Relaxed structures: CoRe2O8

Sheets with different numbers of (0001) layers were taken from layered CoRe2O8, stacked as in the bulk. Each sheet stands free in vacuum, and its atoms and in-plane lattice relaxed.

CoRe2O8 (P-3m1), spin-polarized, relaxed in r2SCAN+rVV10 (VASP):
{"group": "P-3m1", "cell": {"a": 5.681, "c": 5.888}, "sites": [["Co", "1a", 0, 0, 0], ["O", "2d", "1/3", "2/3", 0.5842], ["O", "6i", 0.1659, 0.3317, 0.1931], ["Re", "2d", "1/3", "2/3", 0.2907]]}

CoRe2O8 (P-3m1), spin-polarized, relaxed in rev-vdW-DF2 (VASP):
{"group": "P-3m1", "cell": {"a": 5.702, "c": 6.062}, "sites": [["Co", "1a", 0, 0, 0], ["O", "2d", "1/3", "2/3", 0.5724], ["O", "6i", 0.1653, 0.3305, 0.1886], ["Re", "2d", "1/3", "2/3", 0.2852]]}

A sheet of CoRe2O8 (P-3m1), 1 layer, spin-polarized, relaxed in r2SCAN+rVV10 (VASP):
11
Lattice="5.6915 0 0 -2.8458 4.929 0 0 0 19.9396" pbc="T T F"
O 2.846 1.643 6.527
Re 2.846 1.643 8.235
O 1.414 0.817 8.816
O 4.277 0.817 8.816
O 2.846 3.296 8.816
Co 0 0 9.97
O 0 1.633 11.124
O -1.431 4.112 11.124
O 1.431 4.112 11.124
Re 0 3.286 11.705
O 0 3.286 13.413

A sheet of CoRe2O8 (P-3m1), 1 layer, spin-polarized, relaxed in rev-vdW-DF2 (VASP):
11
Lattice="5.7108 0 0 -2.8554 4.9457 0 0 0 19.9396" pbc="T T F"
O 2.855 1.649 6.5
Re 2.855 1.649 8.222
O 1.413 0.816 8.811
O 4.297 0.816 8.811
O 2.855 3.314 8.811
Co 0 0 9.97
O 0 1.632 11.128
O -1.442 4.13 11.128
O 1.442 4.13 11.128
Re 0 3.297 11.718
O 0 3.297 13.44

A sheet of CoRe2O8 (P-3m1), 2 layers, spin-polarized, relaxed in r2SCAN+rVV10 (VASP):
22
Lattice="5.6749 0 0 -2.8374 4.9146 0 0 0 26.0009" pbc="T T F"
O 2.837 1.638 6.537
Re 2.837 1.638 8.244
O 1.406 0.812 8.821
O 4.269 0.812 8.821
O 2.837 3.291 8.821
Co 0 0 9.979
O 0 1.633 11.126
O -1.424 4.098 11.126
O 1.424 4.098 11.126
Re 0 3.276 11.713
O 2.837 1.638 12.56
O 0 3.276 13.441
Re 2.837 1.638 14.288
O 1.414 0.816 14.875
O 4.261 0.816 14.875
O 2.837 3.282 14.875
Co 0 0 16.022
O 0 1.623 17.18
O -1.432 4.103 17.18
O 1.432 4.103 17.18
Re 0 3.276 17.756
O 0 3.276 19.464

A sheet of CoRe2O8 (P-3m1), 2 layers, spin-polarized, relaxed in rev-vdW-DF2 (VASP):
22
Lattice="5.6978 0 0 -2.8489 4.9344 0 0 0 26.0009" pbc="T T F"
O 2.849 1.645 6.444
Re 2.849 1.645 8.167
O 1.406 0.812 8.753
O 4.291 0.812 8.753
O 2.849 3.31 8.753
Co 0 0 9.914
O 0 1.632 11.064
O -1.435 4.118 11.064
O 1.435 4.118 11.064
Re 0 3.29 11.66
O 2.849 1.645 12.6
O 0 3.29 13.401
Re 2.849 1.645 14.341
O 1.414 0.816 14.937
O 4.284 0.816 14.937
O 2.849 3.302 14.937
Co 0 0 16.086
O 0 1.624 17.248
O -1.442 4.122 17.248
O 1.442 4.122 17.248
Re 0 3.29 17.834
O 0 3.29 19.557
